Relaxed structures: PtSi

In PtSi, one Pt atom in 16 was replaced by Cu or Sn. All runs used one cell of 32 atoms, in which the atoms and the lattice relaxed.

Cu substituting for Pt in PtSi (Pnma), 1 in 16, relaxed in r2SCAN:
32
Lattice="-5.5937 0 -5.9481 5.5873 0 -5.9421 5.5905 -7.2104 0.003" pbc="T T T"
Si 1.798 -2.69 -11.384
Pt -0.039 -0.899 -10.741
Pt 2.764 -4.48 -10.024
Si 4.592 -6.309 -9.378
Si 0.98 -4.511 -8.43
Si 6.571 -4.493 -8.423
Si 0.981 -0.915 -8.426
Cu 8.377 -6.309 -7.823
Pt 2.821 -6.309 -7.736
Pt 2.832 -2.621 -7.747
Pt 5.687 -6.309 -7.113
Pt 0.036 -2.702 -7.101
Pt 5.626 -2.706 -7.098
Si 3.785 -4.482 -6.439
Si -1.806 -0.926 -6.442
Si 3.77 -0.828 -6.418
Si 1.776 -6.309 -5.473
Si 7.479 -6.309 -5.514
Si 1.801 -2.718 -5.439
Pt -0.036 -4.509 -4.796
Pt 5.566 -4.505 -4.804
Pt -0.024 -0.903 -4.807
Pt 2.76 -4.561 -4.105
Pt 2.768 -0.927 -4.079
Pt -2.831 -0.847 -4.108
Si 4.579 -6.309 -3.477
Si -0.998 -2.694 -3.466
Si 4.592 -2.714 -3.463
Si 0.983 -0.897 -2.485
Pt 2.835 -2.787 -1.801
Pt 5.548 -6.309 -1.186
Si 3.773 -4.58 -0.472

Cu substituting for Pt in PtSi (Pnma), 1 in 16, relaxed in PBEsol:
32
Lattice="-5.5561 0 -5.9132 5.5499 0 -5.9073 5.553 -7.2124 0.0029" pbc="T T T"
Si 1.788 -2.694 -11.306
Pt -0.016 -0.899 -10.69
Pt 2.767 -4.488 -9.96
Si 4.563 -6.311 -9.34
Si 0.976 -4.512 -8.366
Si 6.526 -4.495 -8.361
Si 0.973 -0.915 -8.364
Cu 8.291 -6.311 -7.787
Pt 2.783 -6.311 -7.702
Pt 2.79 -2.635 -7.711
Pt 5.622 -6.311 -7.061
Pt 0.012 -2.706 -7.049
Pt 5.565 -2.704 -7.046
Si 3.76 -4.487 -6.412
Si -1.793 -0.922 -6.415
Si 3.742 -0.83 -6.401
Si 7.418 -6.311 -5.465
Si 1.772 -6.311 -5.425
Si 1.791 -2.715 -5.395
Pt -0.013 -4.511 -4.78
Pt 5.55 -4.51 -4.784
Pt -0.003 -0.9 -4.787
Pt 2.765 -4.555 -4.069
Pt -2.788 -0.854 -4.072
Pt 2.771 -0.921 -4.049
Si 4.547 -6.311 -3.458
Si -0.989 -2.696 -3.459
Si 4.564 -2.714 -3.456
Si 0.979 -0.898 -2.456
Pt 2.793 -2.774 -1.801
Pt 5.499 -6.311 -1.164
Si 3.745 -4.579 -0.49

Cu substituting for Pt in PtSi (Pnma), 1 in 16, relaxed in HSE06:
32
Lattice="-5.583 0 -5.928 5.5774 0 -5.9226 5.5802 -7.1777 0.0027" pbc="T T T"
Si 1.8 -2.675 -11.343
Pt -0.034 -0.894 -10.712
Pt 2.766 -4.454 -9.978
Si 4.583 -6.281 -9.35
Si 0.98 -4.488 -8.397
Si 6.55 -4.471 -8.394
Si 0.97 -0.912 -8.396
Cu 8.342 -6.281 -7.816
Pt 2.812 -6.281 -7.719
Pt 2.822 -2.598 -7.731
Pt 5.661 -6.281 -7.081
Pt 0.031 -2.691 -7.066
Pt 5.611 -2.693 -7.064
Si 3.777 -4.458 -6.422
Si -1.804 -0.925 -6.425
Si 3.765 -0.822 -6.396
Si 1.777 -6.281 -5.455
Si 7.459 -6.281 -5.484
Si 1.803 -2.708 -5.418
Pt -0.032 -4.489 -4.786
Pt 5.566 -4.486 -4.796
Pt -0.014 -0.897 -4.799
Pt 2.76 -4.547 -4.089
Pt 2.769 -0.929 -4.053
Pt -2.82 -0.836 -4.092
Si 4.586 -6.281 -3.468
Si -0.994 -2.677 -3.458
Si 4.586 -2.706 -3.456
Si 0.983 -0.895 -2.472
Pt 2.825 -2.786 -1.806
Pt 5.54 -6.281 -1.174
Si 3.767 -4.562 -0.471

Sn substituting for Pt in PtSi (Pnma), 1 in 16, relaxed in r2SCAN:
32
Lattice="-5.729 0 -5.9415 5.7326 0 -5.945 5.7308 -7.3019 -0.0017" pbc="T T T"
Si 1.842 -2.753 -11.426
Pt -0.05 -0.887 -10.742
Pt 2.811 -4.543 -10.053
Si 4.75 -6.389 -9.413
Si 6.636 -4.468 -8.464
Si 0.905 -1.008 -8.463
Si 1.043 -4.539 -8.421
Pt 3.033 -6.389 -7.751
Sn 8.732 -6.389 -7.81
Pt 2.868 -2.782 -7.778
Pt 5.901 -6.389 -7.123
Pt 0.012 -2.785 -7.085
Pt 5.743 -2.691 -7.086
Si 3.853 -4.553 -6.416
Si -1.855 -4.419 -6.359
Si 3.876 -1.058 -6.36
Si -1.877 -0.923 -6.414
Si 1.84 -2.723 -5.482
Si 1.891 -6.389 -5.434
Si 7.437 -6.389 -5.256
Pt -0.052 -4.589 -4.799
Pt 5.667 -4.513 -4.833
Pt -0.064 -0.963 -4.831
Pt 2.765 -4.512 -4.135
Pt -2.966 -0.964 -4.134
Pt 2.809 -0.933 -4.109
Si 5.003 -6.389 -3.53
Si -1.052 -2.74 -3.461
Si 4.679 -2.736 -3.462
Si 1.041 -0.938 -2.478
Pt 2.866 -2.695 -1.835
Pt 5.934 -6.389 -1.21

Sn substituting for Pt in PtSi (Pnma), 1 in 16, relaxed in PBEsol:
32
Lattice="-5.6736 0 -5.915 5.675 0 -5.9163 5.6743 -7.2945 -0.0007" pbc="T T T"
Si 1.822 -2.744 -11.352
Pt -0.009 -0.884 -10.698
Pt 2.817 -4.533 -9.984
Si 4.698 -6.383 -9.374
Si 1.027 -4.542 -8.371
Si 6.57 -4.453 -8.409
Si 0.896 -1.018 -8.408
Sn 8.586 -6.383 -7.781
Pt 2.952 -6.383 -7.728
Pt 2.81 -2.748 -7.748
Pt 5.798 -6.383 -7.076
Pt -0.017 -2.786 -7.04
Pt 5.658 -2.685 -7.041
Si 3.824 -4.542 -6.415
Si -1.85 -0.929 -6.414
Si 3.848 -1.035 -6.333
Si 1.867 -6.383 -5.412
Si 1.822 -2.726 -5.437
Si 7.389 -6.383 -5.224
Pt -0.01 -4.587 -4.783
Pt 5.641 -4.504 -4.822
Pt -0.033 -0.967 -4.822
Pt 2.781 -4.528 -4.109
Pt -2.894 -0.943 -4.108
Pt 2.816 -0.938 -4.068
Si 4.914 -6.383 -3.542
Si -1.041 -2.733 -3.457
Si 4.633 -2.738 -3.458
Si 1.026 -0.929 -2.456
Pt 2.809 -2.723 -1.832
Pt 5.814 -6.383 -1.192
Si 3.847 -4.436 -0.418

Sn substituting for Pt in PtSi (Pnma), 1 in 16, relaxed in HSE06:
32
Lattice="-5.6892 0 -5.9217 5.6987 0 -5.931 5.6939 -7.2803 -0.0046" pbc="T T T"
Si 1.841 -2.737 -11.386
Pt -0.026 -0.879 -10.718
Pt 2.812 -4.525 -10.013
Si 4.727 -6.37 -9.389
Si 1.038 -4.529 -8.395
Si 6.596 -4.45 -8.435
Si 0.902 -1.01 -8.43
Sn 8.661 -6.37 -7.779
Pt 2.845 -2.762 -7.767
Pt 2.999 -6.37 -7.747
Pt 5.851 -6.37 -7.088
Pt 0.009 -2.782 -7.056
Pt 5.703 -2.678 -7.061
Si 3.835 -4.537 -6.415
Si -1.859 -0.923 -6.41
Si 3.851 -1.05 -6.342
Si 1.836 -2.723 -5.46
Si 1.879 -6.37 -5.427
Si 7.395 -6.37 -5.226
Pt -0.031 -4.582 -4.792
Pt 5.644 -4.499 -4.834
Pt -0.05 -0.961 -4.83
Pt 2.768 -4.517 -4.118
Pt -2.926 -0.944 -4.114
Pt 2.807 -0.936 -4.086
Si 4.946 -6.37 -3.54
Si -1.043 -2.729 -3.459
Si 4.651 -2.731 -3.464
Si 1.033 -0.931 -2.469
Pt 2.84 -2.698 -1.841
Pt 5.876 -6.37 -1.21
Si 3.846 -4.41 -0.416
